WCo4Cu (F-43m)

This crystal was derived from TaCo4Cu (F-43m) by replacing Ta by W.

Structure relaxed by r2SCAN in the program VASP. Also run on that structure: v2-sregTM (VASP). Relaxed separately: PBEsol (VASP) and the machine-learned potential PET-OMat-S.

Computing times, on virtual CPUs of a shared AMD EPYC server
Method | k-points | One run
r2SCAN (VASP) | 10×10×10 | not given
PBEsol (VASP) | 10×10×10 | not given
v2-sregTM (VASP) | 10×10×10 | not given
PET-OMat-S | n/a | under 1 s on 1 CPU
PBEsol+DMFT (w2dynamics) | 8×8×8 | 6.1 min on 8 CPUs
One run is the wall time to compute the 6-atom cell from scratch, at fixed geometry with those k-points, plus any analysis of its bands, orbitals and charges, which differs between methods. DMFT's k-points and times are for primitive cells, which can have fewer atoms, and one run covers its bands and all the iterations of its loop.

The properties listed below are for a state with no moment on Co. Optical values are for the mean permittivity over polarisations, from direct transitions, broadened by 0.1 eV or more, and lack excitons, local fields and phonons. They have a k-mesh of their own (16×16×16), which can leave them a few per cent off. Free electrons have Gaussian fillings of 0.2 eV here, and an assumed damping of 0.1 eV. In tests on known metals, the reflectance of orange or red light was typically 5 points off, but up to 30 in coloured ones such as copper and gold. In tests on known crystals, the index and extinction at 193 nm were typically 0.1 off, and at times 0.6. v2-sregTM is a simplified and regularised form of Tao and Mo's meta-GGA. The density of states is a broadened average over interpolated bands, and can be 20% or more from the value at the Fermi level itself. A review of the runs doubts the refractive index at 589 nm, reflectance at 589 nm, extinction coefficient at 193 nm, density of states, formation energy and volume per atom from r2SCAN (VASP), as a missing or small moment may come from starting with too little spin, or none.

Cubic, F-43m (No. 216), with a = 6.454 Å
Co 16e (0.124, 0.124, 0.624)
Cu 4c (1/4, 1/4, 1/4)
W 4a (0, 0, 0)

Property | Method and value
Formation energy (eV/atom) | r2SCAN gives 0.287, PBEsol gives 0.072, PET-OMat-S gives 0.123
Volume per atom (Å³) | r2SCAN gives 11.20, PBEsol gives 11.09, PET-OMat-S gives 11.56
Reflectance at 589 nm (%) | r2SCAN gives 64.9, PBEsol gives 65.1, v2-sregTM gives 65.5
Refractive index at 589 nm | r2SCAN gives 3.46, PBEsol gives 3.39, v2-sregTM gives 3.33
Extinction coefficient at 193 nm | r2SCAN gives 2.14, PBEsol gives 2.34, v2-sregTM gives 2.43
Bulk modulus (GPa) | PET-OMat-S gives 211
Density of states within 0.4 eV of E_F (states/eV per atom) | r2SCAN gives 1.17, PBEsol gives 1.25, v2-sregTM gives 1.22

It has no band gap in r2SCAN, and the states at the Fermi level are mainly Co d. In GPAW, PBEsol gives an extinction coefficient at 193 nm of 2.07 (while in VASP it gives 2.34). Dynamical mean-field theory (PBEsol+DMFT in w2dynamics; U = 7.3 eV and J = 0.88 eV on Co d) describes the paramagnet at 600 K. Such results depend on U and J. The paramagnet is a Fermi liquid. It has a mass enhancement of 1.5 and no large unscreened d moment.

At 0 K, PET-OMat-S finds it unstable, with imaginary vibration at the zone centre (down to 32i cm⁻¹). In r2SCAN it is unstable against its elements.